Relaxed structures: Ta3Sn

In Ta3Sn, one Ta atom in 24 was replaced by Mg, Ag or In. All runs used one cell of 32 atoms, in which the atoms and the lattice relaxed.

Mg substituting for Ta in Ta3Sn (Pm-3n), 1 in 24, relaxed in r2SCAN:
{"group": "I-4m2", "cell": {"a": 10.586, "c": 10.617}, "sites": [["Mg", "2a", 0, 0, 0], ["Sn", "8i", 0, 0.2503, 0.377], ["Sn", "8i", 0, 0.2509, 0.8751], ["Ta", "2b", 0, 0, 0.5], ["Ta", "2c", 0, 0.5, 0.25], ["Ta", "2d", 0, 0.5, 0.75], ["Ta", "4e", 0, 0, 0.256], ["Ta", "4f", 0, 0.5, 0.501], ["Ta", "16j", 0.1252, 0.2502, 0.6251], ["Ta", "16j", 0.1254, 0.2532, 0.1301]]}

Mg substituting for Ta in Ta3Sn (Pm-3n), 1 in 24, relaxed in PBEsol:
{"group": "I-4m2", "cell": {"a": 10.518, "c": 10.556}, "sites": [["Mg", "2a", 0, 0, 0], ["Sn", "8i", 0, 0.2503, 0.3769], ["Sn", "8i", 0, 0.2508, 0.8748], ["Ta", "2b", 0, 0, 0.5], ["Ta", "2c", 0, 0.5, 0.25], ["Ta", "2d", 0, 0.5, 0.75], ["Ta", "4e", 0, 0, 0.2561], ["Ta", "4f", 0, 0.5, 0.5013], ["Ta", "16j", 0.1252, 0.2503, 0.6251], ["Ta", "16j", 0.1253, 0.2529, 0.1298]]}

Mg substituting for Ta in Ta3Sn (Pm-3n), 1 in 24, relaxed in HSE06:
{"group": "I-4m2", "cell": {"a": 10.585, "c": 10.61}, "sites": [["Mg", "2a", 0, 0, 0], ["Sn", "8i", 0, 0.2502, 0.3772], ["Sn", "8i", 0, 0.2517, 0.875], ["Ta", "2b", 0, 0, 0.5], ["Ta", "2c", 0, 0.5, 0.25], ["Ta", "2d", 0, 0.5, 0.75], ["Ta", "4e", 0, 0, 0.2557], ["Ta", "4f", 0, 0.5, 0.5009], ["Ta", "16j", 0.1251, 0.2499, 0.6251], ["Ta", "16j", 0.1257, 0.2536, 0.1309]]}

Mg substituting for Ta in Ta3Sn (Pm-3n), 1 in 24, relaxed in HISS:
{"group": "I-4m2", "cell": {"a": 10.566, "c": 10.583}, "sites": [["Mg", "2a", 0, 0, 0], ["Sn", "8i", 0, 0.25, 0.3772], ["Sn", "8i", 0, 0.252, 0.8751], ["Ta", "2b", 0, 0, 0.5], ["Ta", "2c", 0, 0.5, 0.25], ["Ta", "2d", 0, 0.5, 0.75], ["Ta", "4e", 0, 0, 0.2552], ["Ta", "4f", 0, 0.5, 0.5006], ["Ta", "16j", 0.125, 0.2498, 0.6252], ["Ta", "16j", 0.1257, 0.2539, 0.131]]}

Ag substituting for Ta in Ta3Sn (Pm-3n), 1 in 24, relaxed in r2SCAN:
{"group": "I-4m2", "cell": {"a": 10.579, "c": 10.597}, "sites": [["Ag", "2a", 0, 0, 0], ["Sn", "8i", 0, 0.2503, 0.3761], ["Sn", "8i", 0, 0.2516, 0.875], ["Ta", "2b", 0, 0, 0.5], ["Ta", "2c", 0, 0.5, 0.25], ["Ta", "2d", 0, 0.5, 0.75], ["Ta", "4e", 0, 0, 0.2557], ["Ta", "4f", 0, 0.5, 0.5009], ["Ta", "16j", 0.1253, 0.2499, 0.6262], ["Ta", "16j", 0.1259, 0.2528, 0.1285]]}

Ag substituting for Ta in Ta3Sn (Pm-3n), 1 in 24, relaxed in PBEsol:
{"group": "I-4m2", "cell": {"a": 10.508, "c": 10.537}, "sites": [["Ag", "2a", 0, 0, 0], ["Sn", "8i", 0, 0.2505, 0.3762], ["Sn", "8i", 0, 0.2514, 0.8749], ["Ta", "2b", 0, 0, 0.5], ["Ta", "2c", 0, 0.5, 0.25], ["Ta", "2d", 0, 0.5, 0.75], ["Ta", "4e", 0, 0, 0.2558], ["Ta", "4f", 0, 0.5, 0.5012], ["Ta", "16j", 0.1254, 0.2501, 0.626], ["Ta", "16j", 0.1257, 0.2524, 0.1283]]}

Ag substituting for Ta in Ta3Sn (Pm-3n), 1 in 24, relaxed in HSE06:
{"group": "I-4m2", "cell": {"a": 10.578, "c": 10.587}, "sites": [["Ag", "2a", 0, 0, 0], ["Sn", "8i", 0, 0.2504, 0.3762], ["Sn", "8i", 0, 0.2522, 0.875], ["Ta", "2b", 0, 0, 0.5], ["Ta", "2c", 0, 0.5, 0.25], ["Ta", "2d", 0, 0.5, 0.75], ["Ta", "4e", 0, 0, 0.2559], ["Ta", "4f", 0, 0.5, 0.5008], ["Ta", "16j", 0.1252, 0.2497, 0.6265], ["Ta", "16j", 0.1262, 0.253, 0.1288]]}

Ag substituting for Ta in Ta3Sn (Pm-3n), 1 in 24, relaxed in HISS:
{"group": "I-4m2", "cell": {"a": 10.557, "c": 10.563}, "sites": [["Ag", "2a", 0, 0, 0], ["Sn", "8i", 0, 0.2503, 0.376], ["Sn", "8i", 0, 0.2526, 0.8749], ["Ta", "2b", 0, 0, 0.5], ["Ta", "2c", 0, 0.5, 0.25], ["Ta", "2d", 0, 0.5, 0.75], ["Ta", "4e", 0, 0, 0.2553], ["Ta", "4f", 0, 0.5, 0.5004], ["Ta", "16j", 0.1251, 0.2496, 0.6267], ["Ta", "16j", 0.1262, 0.2531, 0.1287]]}

In substituting for Ta in Ta3Sn (Pm-3n), 1 in 24, relaxed in r2SCAN:
{"group": "I-4m2", "cell": {"a": 10.61, "c": 10.615}, "sites": [["In", "2a", 0, 0, 0], ["Sn", "8i", 0, 0.2508, 0.3765], ["Sn", "8i", 0, 0.2565, 0.8725], ["Ta", "2b", 0, 0, 0.5], ["Ta", "2c", 0, 0.5, 0.25], ["Ta", "2d", 0, 0.5, 0.75], ["Ta", "4e", 0, 0, 0.2573], ["Ta", "4f", 0, 0.5, 0.0001], ["Ta", "16j", 0.1254, 0.2492, 0.6255], ["Ta", "16j", 0.1257, 0.2529, 0.1287]]}

In substituting for Ta in Ta3Sn (Pm-3n), 1 in 24, relaxed in PBEsol:
{"group": "I-4m2", "cell": {"a": 10.54, "c": 10.555}, "sites": [["In", "2a", 0, 0, 0], ["Sn", "8i", 0, 0.2509, 0.3764], ["Sn", "8i", 0, 0.2563, 0.8723], ["Ta", "2b", 0, 0, 0.5], ["Ta", "2c", 0, 0.5, 0.25], ["Ta", "2d", 0, 0.5, 0.75], ["Ta", "4e", 0, 0, 0.2573], ["Ta", "4f", 0, 0.5, 0.5001], ["Ta", "16j", 0.1253, 0.2493, 0.6254], ["Ta", "16j", 0.1256, 0.2525, 0.1283]]}

In substituting for Ta in Ta3Sn (Pm-3n), 1 in 24, relaxed in HSE06:
{"group": "I-4m2", "cell": {"a": 10.61, "c": 10.603}, "sites": [["In", "2a", 0, 0, 0], ["Sn", "8i", 0, 0.2509, 0.3768], ["Sn", "8i", 0, 0.2572, 0.8727], ["Ta", "2b", 0, 0, 0.5], ["Ta", "2c", 0, 0.5, 0.25], ["Ta", "2d", 0, 0.5, 0.75], ["Ta", "4e", 0, 0, 0.2575], ["Ta", "4f", 0, 0.5, 0.0001], ["Ta", "16j", 0.1254, 0.249, 0.6258], ["Ta", "16j", 0.1259, 0.2533, 0.1292]]}

In substituting for Ta in Ta3Sn (Pm-3n), 1 in 24, relaxed in HISS:
{"group": "I-4m2", "cell": {"a": 10.587, "c": 10.577}, "sites": [["In", "2a", 0, 0, 0], ["Sn", "8i", 0, 0.2507, 0.3767], ["Sn", "8i", 0, 0.2572, 0.8727], ["Ta", "2b", 0, 0, 0.5], ["Ta", "2c", 0, 0.5, 0.25], ["Ta", "2d", 0, 0.5, 0.75], ["Ta", "4e", 0, 0, 0.257], ["Ta", "4f", 0, 0.5, 0.0001], ["Ta", "16j", 0.1253, 0.2489, 0.6259], ["Ta", "16j", 0.1258, 0.2535, 0.1292]]}
